AlIn3Ge2S2 (C2)

AlIn3Ge2S2 was built from Al2SiS (I-42d) by replacing 75% of the Al by In in an ordered pattern, then replacing Si by Ge.

How was it computed?
Structure relaxed by HSE06 in our DFT code. Also run on that structure: G0W0@HSE06 (VASP). Relaxed separately: r2SCAN (our DFT code).

Computing times, on virtual CPUs of a shared AMD EPYC server
Method | k-points | One run
HSE06 (our DFT code) | 8×8×8 | 2.3 min on 16 CPUs
HSE06 (VASP) | 3×3×3 | not given
r2SCAN (our DFT code) | 8×8×8 | 2.7 min on 2 CPUs
TASK (GPAW) | 8×8×8 | not given
DSH (our DFT code) | 5×5×5 | 97 s on 4 CPUs
G0W0@HSE06 (VASP) | 3×3×3 | not given
evGW@r2SCAN (VASP) | 3×3×3 | not given
One run is the wall time to compute the 8-atom cell from scratch, at fixed geometry with those k-points, plus any analysis of its bands, orbitals and charges, which differs between methods. One run of DSH (our DFT code) leaves out the run for its permittivity. Semilocal runs correct the energies, forces and stresses of HSE06 (VASP) for a coarse k-mesh, and a single run's time leaves them out.

The G0W0@HSE06 gap is rough, as its basis and k-mesh aren't fully converged. The formation energy's elemental references include the S8 molecule.

Where are the atoms?
The crystal is monoclinic, C2 (No. 5), with a = 13.345 Å, b = 5.976 Å, c = 5.827 Å, β = 115.1°. Its sites are Al 2b (0, 0.139, 1/2); In 4c (0.2490, 0.115, 0.234), 2a (0, 0.638, 0); Ge 4c (0.3821, 0.387, 0.157); S 4c (0.1162, 0.359, 0.379).

What does the calculation predict?
Property | Method and value
Band gap (eV) | HSE06 gives 1.01, G0W0@HSE06 gives 1.27, r2SCAN gives 0.78
Formation energy (eV/atom) | HSE06 gives −0.346, r2SCAN gives −0.405
Volume per atom (Å³) | HSE06 gives 26.30, r2SCAN gives 26.22
Harmonic-mean electron mass (m_e) | r2SCAN gives 0.079
Harmonic-mean hole mass (m_e) | r2SCAN gives 0.60

In HSE06 the gap is nearly direct; the conduction edge is mainly In s and Ge s. evGW@r2SCAN tends to overestimate gaps. The self-consistent evGW@r2SCAN in the program VASP gives a band gap of 1.22 eV. LDA in the program VASP disagrees on the band gap, giving 0.21 eV. Local-orbital PBEsol in the program GPAW disagrees on the band gap, giving 0.29 eV.

What is known of its stability?
At 0 K, the machine-learned potential MACE-MPA-0 finds no imaginary vibration in a supercell of 64 atoms.